Relaxed structures: Hf2IrAl8

One point defect at a time was put into Hf2IrAl8: Al-on-Hf antisite; C interstitial; O interstitial. The perfect cell has 33 atoms. Its lattice was held, and the atoms relaxed.

A neutral Al-on-Hf antisite in Hf2IrAl8 (P4/mmm), 33-atom cell, relaxed in r2SCAN (VASP):
{"group": "Cmm2", "cell": {"a": 5.863, "b": 17.589, "c": 10.745}, "sites": [["Al", "2a", 0, 0, 0.3128], ["Al", "2b", 0, 0.5, 0.3113], ["Al", "2b", 0, 0.5, 0.6875], ["Al", "4c", 0.25, 0.25, 0.1284], ["Al", "4c", 0.25, 0.25, 0.5005], ["Al", "4c", 0.25, 0.25, 0.8734], ["Al", "4e", 0, 0.1628, 0.3119], ["Al", "4e", 0, 0.1661, 0.6872], ["Al", "8f", 0.2472, 0.0829, 0.4953], ["Al", "8f", 0.2479, 0.0819, 0.1317], ["Al", "8f", 0.2492, 0.4159, 0.8729], ["Hf", "2a", 0, 0, 0.6858], ["Hf", "4e", 0, 0.33, 0.3146], ["Hf", "4e", 0, 0.3323, 0.6864], ["Ir", "2a", 0, 0, 0.9953], ["Ir", "4e", 0, 0.3333, 0.0015]]}

A neutral Al-on-Hf antisite in Hf2IrAl8 (P4/mmm), 33-atom cell, relaxed in PBEsol (VASP):
{"group": "Cmm2", "cell": {"a": 5.855, "b": 17.566, "c": 10.742}, "sites": [["Al", "2a", 0, 0, 0.3145], ["Al", "2b", 0, 0.5, 0.3112], ["Al", "2b", 0, 0.5, 0.6876], ["Al", "4c", 0.25, 0.25, 0.1289], ["Al", "4c", 0.25, 0.25, 0.5003], ["Al", "4c", 0.25, 0.25, 0.873], ["Al", "4e", 0, 0.1634, 0.3119], ["Al", "4e", 0, 0.1661, 0.6872], ["Al", "8f", 0.2475, 0.082, 0.1313], ["Al", "8f", 0.2483, 0.0833, 0.4964], ["Al", "8f", 0.2489, 0.4159, 0.8721], ["Hf", "2a", 0, 0, 0.6854], ["Hf", "4e", 0, 0.3306, 0.3145], ["Hf", "4e", 0, 0.332, 0.6866], ["Ir", "2a", 0, 0, 0.9945], ["Ir", "4e", 0, 0.3332, 0.0014]]}

A neutral C interstitial in Hf2IrAl8 (P4/mmm), 33-atom cell, relaxed in r2SCAN (VASP):
34
Lattice="4.1457 4.1457 0 -8.2914 4.1457 0 0 0 10.7449" pbc="T T T"
Ir -8.248 4.147 0.008
Ir 0.079 4.144 0.008
Al -2.036 4.114 1.346
Al -6.133 4.177 1.346
Al -4.104 2.08 1.356
Al 0.061 2.073 1.354
Al 2.134 4.146 1.365
Al -4.065 6.212 1.356
Al -2.056 2.064 3.345
Al -6.114 6.228 3.345
Al -2.012 6.219 3.344
Hf -4.085 4.146 3.368
Hf -0.053 4.109 3.382
C 2.134 4.146 3.405
Hf -8.117 4.183 3.382
Al -4.136 2.084 5.39
Al 0.061 2.073 5.407
Al -2.059 4.128 5.399
Al 2.134 4.146 5.415
Al -6.11 4.164 5.399
Al -4.034 6.207 5.39
Al -2.02 2.078 7.381
Hf -4.085 4.146 7.388
Hf 0.044 4.141 7.366
Hf -8.213 4.15 7.366
Al -6.149 6.214 7.381
Al -2.012 6.219 7.399
Al 2.134 4.146 9.345
Al -4.08 2.065 9.368
Al 0.061 2.073 9.37
Al -6.168 4.148 9.371
Al -2.001 4.144 9.371
Al -4.089 6.226 9.368
Ir -4.085 4.146 10.714

A neutral C interstitial in Hf2IrAl8 (P4/mmm), 33-atom cell, relaxed in PBEsol (VASP):
34
Lattice="4.1404 4.1404 0 -8.2808 4.1404 0 0 0 10.7418" pbc="T T T"
Ir -8.239 4.142 0.006
Ir 0.08 4.139 0.006
Al -2.032 4.112 1.349
Al -6.127 4.169 1.349
Al -4.101 2.077 1.36
Al 0.061 2.07 1.36
Al 2.131 4.14 1.361
Al -4.058 6.204 1.36
Al -2.054 2.068 3.349
Al -6.105 6.213 3.349
Al -2.009 6.211 3.344
Hf -4.08 4.14 3.366
Hf -0.051 4.105 3.382
C 2.131 4.14 3.401
Hf -8.108 4.176 3.382
Al -4.125 2.08 5.388
Al 0.061 2.07 5.403
Al -2.055 4.124 5.398
Al 2.131 4.14 5.419
Al -6.104 4.156 5.398
Al -4.034 6.201 5.388
Al -2.017 2.076 7.379
Hf -8.203 4.145 7.363
Hf -4.08 4.14 7.386
Hf 0.044 4.136 7.363
Al -6.142 6.204 7.379
Al -2.009 6.211 7.396
Al 2.131 4.14 9.335
Al -4.075 2.063 9.361
Al 0.061 2.07 9.363
Al -6.16 4.143 9.365
Al -1.999 4.138 9.365
Al -4.084 6.218 9.361
Ir -4.08 4.14 10.71

A neutral O interstitial in Hf2IrAl8 (P4/mmm), 33-atom cell, relaxed in r2SCAN (VASP):
34
Lattice="4.1457 4.1457 0 -8.2914 4.1457 0 0 0 10.7449" pbc="T T T"
Ir -4.121 4.096 0.003
Ir -4.134 8.255 0.003
Ir -0.043 4.042 0.16
Al 0.005 1.984 1.436
Al -6.199 4.1 1.38
Al -2.101 4.089 1.436
Al 2.088 4.104 1.417
Al -4.13 6.177 1.38
Al 0.019 6.172 1.417
Al -2.058 2.027 3.391
Hf -4.128 4.109 3.403
Hf 0.012 4.097 3.419
Al -6.195 6.174 3.366
Al -2.057 6.181 3.366
Hf -4.121 8.248 3.403
Al 0.063 2.023 5.37
Al -6.178 4.112 5.365
Al -2.062 4.147 5.37
Al 2.113 4.1 5.414
Al -4.118 6.198 5.365
Al 0.015 6.198 5.414
Al -1.986 2.098 7.24
Hf -8.165 4.098 7.354
Hf -0.033 4.052 7.363
Hf -4.133 4.211 7.354
Al -6.167 6.227 7.426
Al -2.003 6.209 7.426
O 1.305 5.39 8.565
Al 0.068 2.052 9.403
Al -6.186 4.157 9.387
Al -2.032 4.153 9.403
Al -4.074 6.19 9.387
Al 2.058 3.994 9.479
Al -0.09 6.143 9.479

A neutral O interstitial in Hf2IrAl8 (P4/mmm), 33-atom cell, relaxed in PBEsol (VASP):
34
Lattice="4.1404 4.1404 0 -8.2808 4.1404 0 0 0 10.7418" pbc="T T T"
Ir -4.116 4.092 0.005
Ir -4.128 8.244 0.005
Ir -0.044 4.035 0.157
Al 0.008 1.982 1.441
Al -6.19 4.093 1.384
Al -2.097 4.088 1.441
Al 2.085 4.102 1.422
Al -4.126 6.17 1.384
Al 0.022 6.164 1.422
Al -2.055 2.025 3.393
Hf -4.124 4.107 3.403
Hf 0.013 4.093 3.42
Al -6.185 6.167 3.366
Al -2.052 6.175 3.366
Hf -4.113 8.237 3.403
Al 0.069 2.021 5.367
Al -6.17 4.105 5.367
Al -2.059 4.148 5.367
Al 2.112 4.096 5.41
Al -4.115 6.191 5.367
Al 0.016 6.192 5.41
Al -1.978 2.101 7.228
Hf -8.158 4.093 7.353
Hf -0.028 4.051 7.36
Hf -4.127 4.202 7.353
Al -6.159 6.217 7.422
Al -2.003 6.201 7.422
O 1.304 5.383 8.562
Al 0.053 2.046 9.392
Al -2.034 4.133 9.392
Al -6.179 4.162 9.38
Al -4.057 6.181 9.38
Al 2.058 3.97 9.474
Al -0.109 6.137 9.474
